Relaxed structures: W6Mo

Films of W6Mo were cut with (001), (010) or (100) faces. Each has the bulk's composition, and bare surfaces. Indices refer to the conventional cell of the ordered crystal (Fmmm). On the cubic axes of the simpler crystal in which Mo and W aren't told apart, (001) is of the type {110}, (010) is of the type {110} and (100) is of the type {100}. The in-plane lattice was held at the bulk's, and all atoms relaxed.

W6Mo (Fmmm), relaxed in r2SCAN+SOC:
{"group": "Fmmm", "cell": {"a": 3.166, "b": 4.482, "c": 31.346}, "sites": [["Mo", "4a", 0, 0, 0], ["W", "8i", 0, 0, 0.1427], ["W", "8i", 0, 0, 0.2857], ["W", "8i", 0, 0, 0.4288]]}

The (001) surface of W6Mo (Fmmm), 15.6 Å film, relaxed in r2SCAN:
7
Lattice="2.7429 -0.0004 0 -0.9173 2.585 0 0 0 26.376" pbc="T T F"
W 0 0 6.552
W 0.913 1.292 8.715
W 0 0 10.959
Mo 0.913 1.292 13.188
W 0 0 15.417
W 0.913 1.292 17.661
W 0 0 19.824

The (001) surface of W6Mo (Fmmm), 15.6 Å film, relaxed in PBEsol:
7
Lattice="2.7282 0 0 -0.9121 2.5713 0 0 0 26.376" pbc="T T F"
W 0 0 6.583
W 0.908 1.286 8.737
W 0 0 10.972
Mo 0.908 1.286 13.188
W 0 0 15.404
W 0.908 1.286 17.639
W 0 0 19.793

The (010) surface of W6Mo (Fmmm), 8.9 Å film, relaxed in r2SCAN:
28
Lattice="15.7544 -0.0014 0 -0.3175 3.1483 0 0 0 19.6852" pbc="T T F"
W 2.236 0.225 6.561
W 6.684 0.674 6.553
W 11.145 1.124 6.554
Mo -0.159 1.574 6.57
W 4.292 2.023 6.554
W 8.753 2.473 6.553
W 13.201 2.921 6.561
Mo 0 0 8.711
W 4.454 0.449 8.716
W 8.911 0.899 8.714
W 13.37 1.348 8.717
W 2.067 1.799 8.717
W 6.526 2.248 8.714
W 10.982 2.698 8.716
W 2.226 0.224 10.968
W 6.685 0.674 10.971
W 11.141 1.124 10.97
Mo -0.159 1.574 10.975
W 4.296 2.023 10.97
W 8.752 2.473 10.971
W 13.211 2.922 10.968
Mo 0 0 13.115
W 4.45 0.449 13.131
W 8.912 0.899 13.132
W 13.36 1.347 13.124
W 2.077 1.8 13.124
W 6.525 2.248 13.132
W 10.987 2.698 13.131

The (010) surface of W6Mo (Fmmm), 8.9 Å film, relaxed in PBEsol:
28
Lattice="15.6869 0 0 -0.3159 3.1321 0 0 0 19.6852" pbc="T T F"
W 2.221 0.224 6.575
W 6.654 0.671 6.567
W 11.099 1.119 6.567
Mo -0.158 1.566 6.588
W 4.272 2.013 6.567
W 8.717 2.461 6.567
W 13.15 2.908 6.575
Mo 0 0 8.721
W 4.434 0.447 8.723
W 8.873 0.895 8.722
W 13.316 1.343 8.726
W 2.055 1.789 8.726
W 6.498 2.237 8.722
W 10.937 2.685 8.723
W 2.213 0.223 10.959
W 6.656 0.671 10.963
W 11.095 1.119 10.962
Mo -0.158 1.566 10.964
W 4.276 2.013 10.962
W 8.715 2.461 10.963
W 13.158 2.909 10.959
Mo 0 0 13.097
W 4.43 0.447 13.118
W 8.875 0.895 13.118
W 13.308 1.342 13.11
W 2.063 1.79 13.11
W 6.496 2.237 13.118
W 10.941 2.685 13.118

The (100) surface of W6Mo (Fmmm), 7.9 Å film, relaxed in r2SCAN:
35
Lattice="15.8341 -0.0026 0 -0.6334 4.4362 0 0 0 19.296" pbc="T T F"
W 2.499 0.357 6.585
W 6.918 0.988 6.58
W 11.364 1.622 6.578
Mo -0.317 2.218 6.618
W 3.837 2.811 6.578
W 8.283 3.446 6.58
W 12.702 4.077 6.585
Mo 0 0 7.991
W 4.472 0.639 8.065
W 8.901 1.271 8.063
W 13.363 1.908 8.074
W 1.838 2.526 8.074
W 6.299 3.163 8.063
W 10.728 3.795 8.065
W 2.21 0.315 9.648
W 6.688 0.955 9.648
W 11.109 1.586 9.648
Mo -0.317 2.218 9.648
W 4.092 2.848 9.648
W 8.513 3.479 9.648
W 12.991 4.118 9.648
W 4.472 0.639 11.231
W 8.901 1.271 11.233
W 13.363 1.908 11.222
W 1.838 2.526 11.222
W 6.299 3.163 11.233
W 10.728 3.795 11.231
Mo 0 0 11.306
W 2.499 0.357 12.711
W 6.918 0.988 12.717
W 11.364 1.622 12.718
Mo -0.317 2.218 12.678
W 3.837 2.811 12.718
W 8.283 3.446 12.717
W 12.702 4.077 12.711

The (100) surface of W6Mo (Fmmm), 7.9 Å film, relaxed in PBEsol:
35
Lattice="15.766 0 0 -0.6299 4.4121 0 0 0 19.296" pbc="T T F"
W 2.477 0.354 6.602
W 6.883 0.983 6.592
W 11.306 1.614 6.592
Mo -0.315 2.206 6.638
W 3.83 2.798 6.592
W 8.253 3.429 6.592
W 12.659 4.058 6.602
Mo 0 0 7.994
W 4.46 0.637 8.071
W 8.872 1.267 8.068
W 13.308 1.9 8.083
W 1.828 2.512 8.083
W 6.264 3.145 8.068
W 10.677 3.775 8.071
W 2.2 0.314 9.648
W 6.662 0.951 9.648
W 11.064 1.58 9.648
Mo -0.315 2.206 9.648
W 4.072 2.832 9.648
W 8.474 3.461 9.648
W 12.936 4.098 9.648
W 4.46 0.637 11.225
W 8.872 1.267 11.228
W 13.308 1.9 11.213
W 1.828 2.512 11.213
W 6.264 3.145 11.228
W 10.677 3.775 11.225
Mo 0 0 11.302
W 2.477 0.354 12.694
W 6.883 0.983 12.704
W 11.306 1.614 12.704
Mo -0.315 2.206 12.658
W 3.83 2.798 12.704
W 8.253 3.429 12.704
W 12.659 4.058 12.694

The (100) surface of W6Mo (Fmmm), 7.9 Å film, relaxed in r2SCAN+SOC:
35
Lattice="15.8322 -0.0031 0 -0.6335 4.4367 0 0 0 19.296" pbc="T T F"
W 2.489 0.355 6.583
W 6.905 0.986 6.581
W 11.353 1.621 6.578
Mo -0.317 2.218 6.613
W 3.846 2.813 6.578
W 8.293 3.448 6.581
W 12.709 4.078 6.583
Mo 0 0 7.99
W 4.471 0.638 8.065
W 8.903 1.271 8.061
W 13.361 1.908 8.072
W 1.837 2.526 8.072
W 6.295 3.162 8.061
W 10.728 3.795 8.065
W 2.208 0.315 9.648
W 6.687 0.955 9.648
W 11.111 1.586 9.648
Mo -0.317 2.218 9.648
W 4.088 2.847 9.648
W 8.512 3.479 9.648
W 12.99 4.118 9.648
W 4.471 0.638 11.231
W 8.903 1.271 11.236
W 13.361 1.908 11.224
W 1.837 2.526 11.224
W 6.295 3.162 11.236
W 10.728 3.795 11.231
Mo 0 0 11.306
W 2.489 0.355 12.713
W 6.905 0.986 12.715
W 11.353 1.621 12.718
Mo -0.317 2.218 12.683
W 3.846 2.813 12.718
W 8.293 3.448 12.715
W 12.709 4.078 12.713
